Tetragonal TiWRe from first principles

This crystal was modelled from TiWMo (I4mm; itself made from W by substitution) by replacing Mo by Re.

Structure relaxed by r2SCAN in the program VASP. Relaxed separately: PBE (Quantum ESPRESSO) and the machine-learned potential PET-MAD-S 1.6.

Computing times, on virtual CPUs of a shared server
Method | k-points | One run
r2SCAN (VASP) | 12×12×12 | not given
r2SCAN (GPAW) | 12×12×12 | 3.5 min on 8 CPUs
PBE (Quantum ESPRESSO) | 12×12×12 | not given
SCAN (GPAW) | 12×12×12 | 2.9 min on 8 CPUs
PET-MAD-S 1.6 | n/a | under 1 s on 1 CPU
One run is the wall time to compute the 3-atom cell from scratch, at fixed geometry with those k-points, plus any analysis of its bands, orbitals and charges, which differs between methods.

The density of states is a broadened average over interpolated bands, and can be 20% or more from the value at the Fermi level itself. The Fermi velocity is from interpolated bands, which at times puts it 10 to 20% too low.

The crystal is tetragonal (I4mm). Its primitive cell in POSCAR format:
TiWRe
1.0
0 3.1144 0
0 0 3.1144
4.7691 -1.5572 -1.5572
Ti Re W
1 1 1
Direct
0.0028 0.0028 0.0056
0.6697 0.6697 0.3393
0.3275 0.3275 0.6551

Property | r2SCAN | PBE | PET-MAD-S 1.6
Formation energy (eV/atom) | −0.337 | −0.293 | −0.314
Volume per atom (Å³) | 15.42 | 15.55 | 15.53
Bulk modulus (GPa) | n/a | n/a | 191
Density of states at E_F (states/eV per atom) | 0.39 | 0.42 | n/a
Mean Fermi velocity (10⁵ m/s) | 6.4 | 6.2 | n/a

It has no band gap in r2SCAN.

At 0 K, PET-MAD-S 1.6 finds no imaginary vibration in a supercell of 24 atoms.